Relaxed structures: TiSnS2Te2

One point defect at a time was put into TiSnS2Te2: Te-on-S antisite (next to 3 Sn); Te vacancy (next to 3 Sn); S interstitial. The perfect cell has 24 atoms. Its lattice was held, and the atoms relaxed.

A neutral Te-on-S antisite (next to 3 Sn) in TiSnS2Te2 (P3m1), 24-atom cell, relaxed in r2SCAN+D3(BJ) (VASP):
{"group": "P3m1", "cell": {"a": 7.471, "c": 12.744}, "sites": [["S", "1b", "1/3", "2/3", 0.2529], ["S", "3d", 0.3341, 0.167, 0.255], ["S", "3d", 0.5004, 0.0008, 0.0126], ["Sn", "1b", "1/3", "2/3", 0.9023], ["Sn", "3d", 0.3374, 0.1687, 0.8982], ["Te", "1a", 0, 0, 0.0417], ["Te", "1a", 0, 0, 0.4847], ["Te", "1c", "2/3", "1/3", 0.7482], ["Te", "3d", 0.1688, 0.3377, 0.7492], ["Te", "3d", 0.5, 0.0001, 0.4849], ["Ti", "1c", "2/3", "1/3", 0.3421], ["Ti", "3d", 0.1676, 0.3352, 0.3428]]}

A neutral Te-on-S antisite (next to 3 Sn) in TiSnS2Te2 (P3m1), 24-atom cell, relaxed in PBE+D3(BJ) (VASP):
{"group": "P3m1", "cell": {"a": 7.325, "c": 12.622}, "sites": [["S", "1b", "1/3", "2/3", 0.2497], ["S", "3d", 0.3325, 0.1662, 0.252], ["S", "3d", 0.505, 0.0101, 0.0209], ["Sn", "1b", "1/3", "2/3", 0.9177], ["Sn", "3d", 0.3355, 0.1678, 0.8974], ["Te", "1a", 0, 0, 0.0478], ["Te", "1a", 0, 0, 0.4908], ["Te", "1c", "2/3", "1/3", 0.734], ["Te", "3d", 0.1783, 0.3565, 0.7362], ["Te", "3d", 0.5003, 0.0007, 0.4894], ["Ti", "1c", "2/3", "1/3", 0.3421], ["Ti", "3d", 0.1676, 0.3353, 0.3435]]}

A neutral Te vacancy (next to 3 Sn) in TiSnS2Te2 (P3m1), 24-atom cell, relaxed in r2SCAN+D3(BJ) (VASP):
{"group": "P3m1", "cell": {"a": 7.471, "c": 12.744}, "sites": [["S", "1b", "1/3", "2/3", 0.0071], ["S", "1c", "2/3", "1/3", 0.2533], ["S", "3d", 0.1671, 0.3342, 0.2524], ["S", "3d", 0.33, 0.165, 0.0232], ["Sn", "1c", "2/3", "1/3", 0.9201], ["Sn", "3d", 0.1654, 0.3308, 0.9008], ["Te", "1b", "1/3", "2/3", 0.4836], ["Te", "3d", 0.3313, 0.1656, 0.4833], ["Te", "3d", 0.5126, 0.0252, 0.7515], ["Ti", "1a", 0, 0, 0.3392], ["Ti", "3d", 0.5, 0, 0.341]]}

A neutral Te vacancy (next to 3 Sn) in TiSnS2Te2 (P3m1), 24-atom cell, relaxed in PBE+D3(BJ) (VASP):
{"group": "P3m1", "cell": {"a": 7.325, "c": 12.622}, "sites": [["S", "1b", "1/3", "2/3", 0.9976], ["S", "1c", "2/3", "1/3", 0.2506], ["S", "3d", 0.1673, 0.3346, 0.2499], ["S", "3d", 0.3276, 0.1638, 0.0334], ["Sn", "1c", "2/3", "1/3", 0.9344], ["Sn", "3d", 0.1558, 0.3116, 0.8972], ["Te", "1b", "1/3", "2/3", 0.4888], ["Te", "3d", 0.3308, 0.1654, 0.4882], ["Te", "3d", 0.5177, 0.0355, 0.7391], ["Ti", "1a", 0, 0, 0.3394], ["Ti", "3d", 0.5001, 0.0002, 0.3417]]}

A neutral S interstitial in TiSnS2Te2 (P3m1), 24-atom cell, relaxed in r2SCAN+D3(BJ) (VASP):
25
Lattice="3.7356 -6.4703 0 -7.4712 0 0 0 0 -12.7439" pbc="T T T"
Sn -3.759 -1.389 -11.979
Sn -0.024 -1.419 -11.462
Sn -1.864 -4.61 -11.433
Sn 1.817 -4.61 -11.433
Te -3.759 -3.321 -9.519
Te -5.402 -0.454 -9.545
Te -2.116 -0.454 -9.545
Te -0.024 -3.542 -9.433
Te -3.759 -5.769 -8.085
Te -3.759 -0.91 -5.981
Te -1.877 -4.112 -5.936
Te 1.83 -4.112 -5.936
S -0.024 -0.9 -5.451
Ti -0.024 -5.254 -4.186
Ti -3.759 -5.271 -4.101
Ti -5.697 -1.922 -4.148
Ti -1.821 -1.922 -4.148
S -3.759 -3.049 -3.074
S -1.861 -6.281 -2.975
S 1.814 -6.281 -2.975
S -0.024 -3.115 -3.04
S -0.024 -5.579 -0.269
S -5.713 -2.522 -0.278
S -1.805 -2.522 -0.278
S -3.759 -5.685 -0.101

A neutral S interstitial in TiSnS2Te2 (P3m1), 24-atom cell, relaxed in PBE+D3(BJ) (VASP):
25
Lattice="3.6624 -6.3434 0 -7.3247 0 0 0 0 -12.6217" pbc="T T T"
Sn -3.685 -1.383 -11.924
Sn -0.023 -1.431 -11.385
Sn -1.824 -4.549 -11.331
Sn 1.778 -4.549 -11.331
Te -5.262 -0.509 -9.404
Te -2.109 -0.509 -9.404
Te -3.685 -3.266 -9.343
Te -0.023 -3.499 -9.053
Te -3.685 -5.722 -7.906
Te -3.685 -0.854 -6.001
Te -1.838 -3.982 -5.942
Te 1.791 -3.982 -5.942
S -0.023 -0.852 -5.435
Ti -0.023 -5.11 -4.157
Ti -3.685 -5.14 -4.061
Ti -5.572 -1.84 -4.114
Ti -1.799 -1.84 -4.114
S -3.685 -2.953 -3.009
S -0.023 -3.017 -2.985
S -1.821 -6.119 -2.903
S 1.775 -6.119 -2.903
S -0.023 -5.464 -0.359
S -5.612 -2.524 -0.373
S -1.759 -2.524 -0.373
S -3.685 -5.602 -0.162
